Relaxed structures: Ta2Pd

Superlattices of Ta2Pd and V2Pd were built with (100) interfaces. Each has n planes of Ta and then n of V, and n was varied. Each stands free: its atoms and lattice relaxed, so the two kinds of layer share one in-plane lattice. The two pure crystals are given unstrained, in the same structure.

Ta2Pd (P4/nmm), relaxed in PBEsol (VASP):
{"group": "P4/nmm", "origin": 2, "cell": {"a": 3.279, "c": 9.262}, "sites": [["Pd", "2c", 0.25, 0.25, 0.5843], ["Ta", "2c", 0.25, 0.25, 0.2669], ["Ta", "2c", 0.25, 0.25, 0.9149]]}

Ta2Pd (P4/nmm), relaxed in revTPSS (VASP):
{"group": "P4/nmm", "origin": 2, "cell": {"a": 3.28, "c": 9.286}, "sites": [["Pd", "2c", 0.25, 0.25, 0.5836], ["Ta", "2c", 0.25, 0.25, 0.2665], ["Ta", "2c", 0.25, 0.25, 0.9148]]}

TaVPd (P4mm), 1 + 1 superlattice, relaxed in PBEsol (VASP):
{"group": "P4mm", "cell": {"a": 3.15, "c": 9.125}, "sites": [["Pd", "1a", 0, 0, 0.4153], ["Pd", "1b", 0.5, 0.5, 0.5984], ["Ta", "1b", 0.5, 0.5, 0.252], ["Ta", "1b", 0.5, 0.5, 0.9151], ["V", "1a", 0, 0, 0.08], ["V", "1a", 0, 0, 0.7393]]}

TaVPd (P4mm), 1 + 1 superlattice, relaxed in revTPSS (VASP):
{"group": "P4mm", "cell": {"a": 3.155, "c": 9.144}, "sites": [["Pd", "1a", 0, 0, 0.4162], ["Pd", "1b", 0.5, 0.5, 0.5976], ["Ta", "1b", 0.5, 0.5, 0.2518], ["Ta", "1b", 0.5, 0.5, 0.915], ["V", "1a", 0, 0, 0.0804], ["V", "1a", 0, 0, 0.739]]}

TaVPd (P21/m), 2 + 2 superlattice, relaxed in PBEsol (VASP):
{"group": "P2_1/m", "cell": {"a": 6.349, "b": 3.132, "c": 9.13, "beta": 90.32}, "sites": [["Pd", "2e", 0.1428, 0.75, 0.5862], ["Pd", "2e", 0.3958, 0.25, 0.4008], ["Ta", "2e", 0.1271, 0.75, 0.2641], ["Ta", "2e", 0.1377, 0.75, 0.9183], ["V", "2e", 0.3793, 0.25, 0.7542], ["V", "2e", 0.3863, 0.25, 0.0819]]}

V2Pd (P4/nmm), relaxed in revTPSS (VASP):
{"group": "P4/nmm", "origin": 2, "cell": {"a": 2.967, "c": 9.272}, "sites": [["Pd", "2c", 0.25, 0.25, 0.6024], ["V", "2c", 0.25, 0.25, 0.2372], ["V", "2c", 0.25, 0.25, 0.9222]]}
